Relaxed structures: Hf3ZrSeTe7

Sheets with different numbers of (100) layers were taken from layered Hf3ZrSeTe7, stacked as in the bulk. Indices refer to the conventional cell of the ordered crystal (Cm). Each sheet stands free in vacuum, and its atoms and in-plane lattice relaxed.

Hf3ZrSeTe7 (Cm), relaxed in rVV10:
{"group": "Cm", "cell": {"a": 15.111, "b": 3.986, "c": 13.789, "beta": 117.11}, "sites": [["Hf", "2a", 0.4964, 0.5, 0.0034], ["Hf", "2a", 0.4983, 0.5, 0.4972], ["Hf", "2a", 0.4999, 0, 0.7515], ["Se", "2a", 0.3836, 0.5, 0.1074], ["Te", "2a", 0.1306, 0.5, 0.648], ["Te", "2a", 0.1315, 0, 0.3984], ["Te", "2a", 0.1322, 0, 0.9025], ["Te", "2a", 0.1341, 0.5, 0.1481], ["Te", "2a", 0.3645, 0, 0.3473], ["Te", "2a", 0.3657, 0, 0.8515], ["Te", "2a", 0.3676, 0.5, 0.6011], ["Zr", "2a", 0.4955, 0, 0.2436]]}

A sheet of Hf3ZrSeTe7 (Cm), 1 layer, relaxed in r2SCAN+D3(BJ):
12
Lattice="3.9637 0 0 0 13.6997 0 0 0 16.6275" pbc="T T F"
Te 0 9.098 6.532
Te 1.982 12.596 6.493
Te 0 2.287 6.603
Te 1.982 5.706 6.624
Zr 1.982 10.321 8.305
Hf 0 13.639 8.312
Hf 1.982 3.408 8.371
Hf 0 6.873 8.36
Se 0 11.422 9.757
Te 1.982 1.079 10.078
Te 0 4.57 10.111
Te 1.982 8.047 10.105

A sheet of Hf3ZrSeTe7 (Cm), 1 layer, relaxed in rVV10:
12
Lattice="3.9854 0 0 0 13.7421 0 0 0 16.6275" pbc="T T F"
Te 0 9.141 6.497
Te 1.993 12.631 6.461
Te 0 2.288 6.56
Te 1.993 5.726 6.572
Hf 0 6.899 8.348
Zr 1.993 10.352 8.32
Hf 0 13.675 8.322
Hf 1.993 3.419 8.364
Se 0 11.454 9.81
Te 1.993 1.09 10.117
Te 0 4.586 10.139
Te 1.993 8.062 10.14

A sheet of Hf3ZrSeTe7 (Cm), 2 layers, relaxed in r2SCAN+D3(BJ):
24
Lattice="3.9567 0 0 0 13.6711 0 0 0 23.3535" pbc="T T F"
Te 0 9.108 6.544
Te 1.978 12.557 6.513
Te 0 2.255 6.571
Te 1.978 5.697 6.574
Hf 1.978 3.402 8.322
Hf 0 6.853 8.322
Zr 1.978 10.302 8.343
Hf 0 13.607 8.329
Se 0 11.405 9.806
Te 1.978 1.101 10.068
Te 0 4.552 10.062
Te 1.978 7.995 10.083
Te 0 9.161 13.246
Te 0 2.289 13.346
Te 1.978 5.682 13.285
Te 1.978 12.521 13.314
Hf 1.978 3.446 15.088
Zr 0 6.893 15.059
Hf 1.978 10.201 15.06
Hf 0 13.657 15.074
Se 1.978 7.992 16.516
Te 1.978 1.138 16.825
Te 0 4.607 16.845
Te 0 11.352 16.818

A sheet of Hf3ZrSeTe7 (Cm), 2 layers, relaxed in rVV10:
24
Lattice="3.9831 0 0 0 13.7384 0 0 0 23.3535" pbc="T T F"
Te 0 2.26 6.52
Te 1.992 5.727 6.515
Te 0 9.167 6.498
Te 1.992 12.615 6.47
Hf 1.992 3.419 8.305
Hf 0 6.895 8.301
Zr 1.992 10.353 8.345
Hf 0 13.666 8.33
Se 0 11.459 9.851
Te 1.992 1.111 10.096
Te 0 4.578 10.08
Te 1.992 8.03 10.105
Te 0 9.202 13.224
Te 0 2.303 13.308
Te 1.992 5.723 13.263
Te 1.992 12.574 13.278
Hf 1.992 3.467 15.091
Zr 0 6.926 15.083
Hf 1.992 10.244 15.08
Hf 0 13.723 15.073
Se 1.992 8.028 16.578
Te 1.992 1.142 16.862
Te 0 4.621 16.893
Te 0 11.415 16.865
